Relaxed structures: Cu4Al

Films of Cu4Al were cut with (0001) or (10-11) faces. Each has the bulk's composition, and bare surfaces. Indices refer to the conventional cell of the ordered crystal (R-3m). On the cubic axes of the simpler crystal in which Al and Cu aren't told apart, (0001) is of the type {111} and (10-11) is of the type {733}. The in-plane lattice was held at the bulk's, and all atoms relaxed.

Cu4Al (R-3m), relaxed in PBE (VASP):
{"group": "R-3m", "cell": {"a": 2.661, "c": 31.077}, "sites": [["Al", "3a", 0, 0, 0], ["Cu", "6c", 0, 0, 0.1996], ["Cu", "6c", 0, 0, 0.4008]]}

The (0001) surface of Cu4Al (R-3m), 10.4 Å film, relaxed in PBE (VASP):
5
Lattice="2.6608 0 0 -1.3304 2.3043 0 0 0 21.3573" pbc="T T F"
Cu 0 0 6.555
Cu 0 1.536 8.594
Al 1.33 0.768 10.679
Cu 0 0 12.763
Cu 0 1.536 14.802

The (10-11) surface of Cu4Al (R-3m), 9.2 Å film, relaxed in PBE (VASP):
20
Lattice="10.4718 -0.01 0 -0.3355 2.6396 0 0 0 21.7132" pbc="T T F"
Cu 8.122 2.374 6.859
Al -0.11 1.327 7.057
Cu 4.093 0.52 7.198
Cu 5.865 2.087 7.987
Cu 1.857 0.236 8.244
Cu 7.958 1.012 8.945
Cu 3.653 1.805 9.291
Al 9.813 2.589 9.623
Cu 5.816 0.739 10.237
Cu 1.48 1.529 10.539
Cu 7.656 2.314 11.174
Cu 3.656 0.465 11.476
Al 9.795 1.245 12.09
Cu 5.483 2.038 12.422
Cu 1.514 0.192 12.768
Cu 7.615 0.968 13.47
Cu 3.271 1.757 13.726
Cu 5.379 0.684 14.515
Al 9.246 2.517 14.656
Cu 1.014 1.47 14.854
